Relaxed structures: YRhPdIn

Films of YRhPdIn with (110) faces were cut to different thicknesses. Each has the bulk's composition, and bare surfaces. The in-plane lattice was held at the bulk's, and all atoms relaxed.

YRhPdIn (F-43m), relaxed in r2SCAN+D3(BJ)-ATM+SOC:
{"group": "F-43m", "cell": {"a": 6.657}, "sites": [["In", "4b", 0, 0, 0.5], ["Pd", "4d", 0.25, 0.25, 0.75], ["Rh", "4c", 0.25, 0.25, 0.25], ["Y", "4a", 0, 0, 0]]}

The (110) surface of YRhPdIn (F-43m), 4.7 Å film, relaxed in r2SCAN:
8
Lattice="6.6797 0 0 0 4.7233 0 0 0 15.3422" pbc="T T F"
Y 3.361 2.362 6.331
In 6.648 2.362 6.511
Pd 1.45 0 6.668
Rh 5.24 0 6.832
Rh 1.901 2.362 8.51
Pd 4.79 2.362 8.674
In 3.308 0 8.831
Y 0.021 0 9.011

The (110) surface of YRhPdIn (F-43m), 4.7 Å film, relaxed in PBEsol:
8
Lattice="6.6248 0 0 0 4.6844 0 0 0 15.3422" pbc="T T F"
Y 3.332 2.342 6.332
In 6.595 2.342 6.504
Pd 1.438 0 6.683
Rh 5.197 0 6.835
Rh 1.884 2.342 8.507
Pd 4.75 2.342 8.659
In 3.282 0 8.838
Y 0.02 0 9.01

The (110) surface of YRhPdIn (F-43m), 7.0 Å film, relaxed in r2SCAN:
12
Lattice="6.6797 0 0 0 4.7233 0 0 0 17.6844" pbc="T T F"
Y 3.362 2.362 6.415
In 6.655 2.362 6.44
Pd 1.574 0 6.635
Rh 5.115 0 6.692
In 3.336 0 8.842
Y 6.666 0 8.842
Rh 1.775 2.362 8.842
Pd 4.909 2.362 8.842
Pd 1.574 0 11.05
Rh 5.115 0 10.992
In 6.655 2.362 11.245
Y 3.362 2.362 11.27

The (110) surface of YRhPdIn (F-43m), 7.0 Å film, relaxed in PBEsol:
12
Lattice="6.6248 0 0 0 4.6844 0 0 0 17.6844" pbc="T T F"
Y 3.336 2.342 6.423
In 6.604 2.342 6.463
Pd 1.564 0 6.649
Rh 5.067 0 6.706
In 3.306 0 8.842
Y 6.612 0 8.842
Rh 1.763 2.342 8.842
Pd 4.863 2.342 8.842
Pd 1.564 0 11.035
Rh 5.067 0 10.979
In 6.604 2.342 11.222
Y 3.336 2.342 11.261

The (110) surface of YRhPdIn (F-43m), 9.4 Å film, relaxed in r2SCAN:
16
Lattice="6.6797 0 0 0 4.7233 0 0 0 20.0267" pbc="T T F"
Y 3.37 2.362 6.377
In 6.654 2.362 6.391
Pd 1.493 0 6.627
Rh 5.175 0 6.716
Rh 1.736 2.362 8.679
In 3.323 0 8.75
Pd 4.979 2.362 8.766
Y 6.669 0 8.941
Y 3.329 2.362 11.086
Pd 1.639 0 11.26
Rh 5.076 0 11.347
In 6.662 2.362 11.276
Rh 1.835 2.362 13.311
Pd 4.832 2.362 13.399
Y 0.031 0 13.65
In 3.315 0 13.635

The (110) surface of YRhPdIn (F-43m), 9.4 Å film, relaxed in PBEsol:
16
Lattice="6.6248 0 0 0 4.6844 0 0 0 20.0267" pbc="T T F"
Y 3.342 2.342 6.405
In 6.603 2.342 6.42
Pd 1.49 0 6.662
Rh 5.127 0 6.741
Rh 1.714 2.342 8.701
In 3.298 0 8.781
Pd 4.937 2.342 8.772
Y 6.614 0 8.95
Y 3.302 2.342 11.077
In 6.61 2.342 11.246
Pd 1.625 0 11.254
Rh 5.026 0 11.326
Rh 1.814 2.342 13.285
Pd 4.802 2.342 13.365
Y 0.03 0 13.621
In 3.29 0 13.607

The (110) surface of YRhPdIn (F-43m), 9.4 Å film, relaxed in r2SCAN+D3(BJ)-ATM+SOC:
16
Lattice="6.657 0 0 0 4.7072 0 0 0 20.0267" pbc="T T F"
Y 3.359 2.354 6.382
In 6.634 2.354 6.399
Pd 1.494 0 6.638
Rh 5.153 0 6.719
Rh 1.722 2.354 8.696
In 3.313 0 8.762
Pd 4.964 2.354 8.774
Y 6.646 0 8.942
Y 3.317 2.354 11.084
Pd 1.635 0 11.253
Rh 5.05 0 11.331
In 6.642 2.354 11.265
Rh 1.825 2.354 13.307
Pd 4.823 2.354 13.389
Y 0.03 0 13.645
In 3.305 0 13.628
